Relaxed structures: HfAu2Zn

The outermost plane of Hf on both faces of a (110) film of HfAu2Zn was replaced by Sc, Mn or Zr. The film has 16 atoms in its cell. They relaxed, at the in-plane lattice that an earlier step gave it.

A (110) film of HfAu2Zn, about 9 Å thick, relaxed in PBEsol:
16
Lattice="4.5945 0 0 0 6.4975 0 0 0 19.8924" pbc="T T F"
Au 0 1.682 6.324
Au 0 4.815 6.324
Zn 2.297 0 6.62
Hf 2.297 3.249 6.716
Hf 0 0 8.499
Zn 0 3.249 8.741
Au 2.297 1.659 8.974
Au 2.297 4.839 8.974
Au 0 1.59 10.918
Au 0 4.907 10.918
Zn 2.297 0 11.151
Hf 2.297 3.249 11.393
Hf 0 0 13.176
Zn 0 3.249 13.273
Au 2.297 1.566 13.568
Au 2.297 4.931 13.568

A (110) film of HfAu2Zn, about 9 Å thick, relaxed in r2SCAN:
16
Lattice="4.5945 0 0 0 6.4975 0 0 0 19.8924" pbc="T T F"
Au 0 1.669 6.25
Au 0 4.828 6.25
Zn 2.297 0 6.56
Hf 2.297 3.249 6.673
Hf 0 0 8.463
Zn 0 3.249 8.755
Au 2.297 1.676 8.954
Au 2.297 4.821 8.954
Au 0 1.572 10.938
Au 0 4.925 10.938
Zn 2.297 0 11.137
Hf 2.297 3.249 11.43
Hf 0 0 13.219
Zn 0 3.249 13.333
Au 2.297 1.58 13.643
Au 2.297 4.918 13.643

A (110) film of HfAu2Zn, about 9 Å thick, with Sc for the outermost Hf, relaxed in PBEsol:
16
Lattice="4.5945 0 0 0 6.4975 0 0 0 20.2434" pbc="T T F"
Sc 2.297 3.249 6.575
Au 0 1.683 6.742
Au 0 4.815 6.742
Zn 2.297 0 6.86
Hf 0 0 8.907
Au 2.297 1.735 8.96
Au 2.297 4.763 8.96
Zn 0 3.249 9.096
Zn 2.297 0 11.147
Au 0 1.514 11.283
Hf 2.297 3.249 11.336
Au 0 4.984 11.283
Zn 0 3.249 13.384
Au 2.297 1.566 13.501
Au 2.297 4.932 13.501
Sc 0 0 13.669

A (110) film of HfAu2Zn, about 9 Å thick, with Sc for the outermost Hf, relaxed in r2SCAN:
16
Lattice="4.5945 0 0 0 6.4975 0 0 0 20.2434" pbc="T T F"
Au 0 1.645 6.628
Sc 2.297 3.249 6.581
Au 0 4.852 6.628
Zn 2.297 0 6.82
Hf 0 0 8.85
Au 2.297 1.732 8.991
Zn 0 3.249 9.039
Au 2.297 4.766 8.991
Zn 2.297 0 11.205
Au 0 1.517 11.252
Au 0 4.98 11.252
Hf 2.297 3.249 11.393
Zn 0 3.249 13.424
Au 2.297 1.603 13.615
Au 2.297 4.894 13.615
Sc 0 0 13.663

A (110) film of HfAu2Zn, about 9 Å thick, with Mn for the outermost Hf, spin-polarized, relaxed in PBEsol:
16
Lattice="4.5945 0 0 0 6.4975 0 0 0 20.2434" pbc="T T F"
Au 0 1.749 6.763
Mn 2.297 3.249 6.765
Au 0 4.749 6.763
Zn 2.297 0 6.888
Hf 0 0 8.868
Au 2.297 1.712 9.018
Au 2.297 4.785 9.018
Zn 0 3.249 9.093
Zn 2.297 0 11.151
Au 0 1.537 11.225
Au 0 4.961 11.225
Hf 2.297 3.249 11.376
Zn 0 3.249 13.355
Mn 0 0 13.478
Au 2.297 1.5 13.481
Au 2.297 4.997 13.481

A (110) film of HfAu2Zn, about 9 Å thick, with Mn for the outermost Hf, spin-polarized, relaxed in r2SCAN:
16
Lattice="4.5945 0 0 0 6.4975 0 0 0 20.2434" pbc="T T F"
Au 0 1.708 6.683
Mn 2.297 3.249 6.686
Au 0 4.79 6.683
Zn 2.297 0 6.847
Hf 0 0 8.85
Au 2.297 1.714 9.014
Au 2.297 4.784 9.014
Zn 0 3.249 9.052
Zn 2.297 0 11.191
Au 0 1.535 11.229
Au 0 4.962 11.229
Hf 2.297 3.249 11.393
Zn 0 3.249 13.396
Mn 0 0 13.557
Au 2.297 1.541 13.56
Au 2.297 4.956 13.56

A (110) film of HfAu2Zn, about 9 Å thick, with Zr for the outermost Hf, relaxed in PBEsol:
16
Lattice="4.5945 0 0 0 6.4975 0 0 0 20.2434" pbc="T T F"
Au 0 1.65 6.483
Au 0 4.847 6.483
Zn 2.297 0 6.805
Zr 2.297 3.249 6.89
Hf 0 0 8.665
Zn 0 3.249 8.879
Au 2.297 1.641 9.175
Au 2.297 4.856 9.175
Au 0 1.607 11.068
Au 0 4.89 11.068
Zn 2.297 0 11.364
Hf 2.297 3.249 11.578
Zr 0 0 13.353
Zn 0 3.249 13.438
Au 2.297 1.599 13.761
Au 2.297 4.899 13.761

A (110) film of HfAu2Zn, about 9 Å thick, with Zr for the outermost Hf, relaxed in r2SCAN:
16
Lattice="4.5945 0 0 0 6.4975 0 0 0 20.2434" pbc="T T F"
Au 0 1.628 6.403
Au 0 4.869 6.403
Zn 2.297 0 6.751
Zr 2.297 3.249 6.83
Hf 0 0 8.633
Zn 0 3.249 8.902
Au 2.297 1.666 9.149
Au 2.297 4.831 9.149
Au 0 1.583 11.095
Au 0 4.915 11.095
Zn 2.297 0 11.342
Hf 2.297 3.249 11.61
Zr 0 0 13.413
Zn 0 3.249 13.493
Au 2.297 1.62 13.84
Au 2.297 4.877 13.84
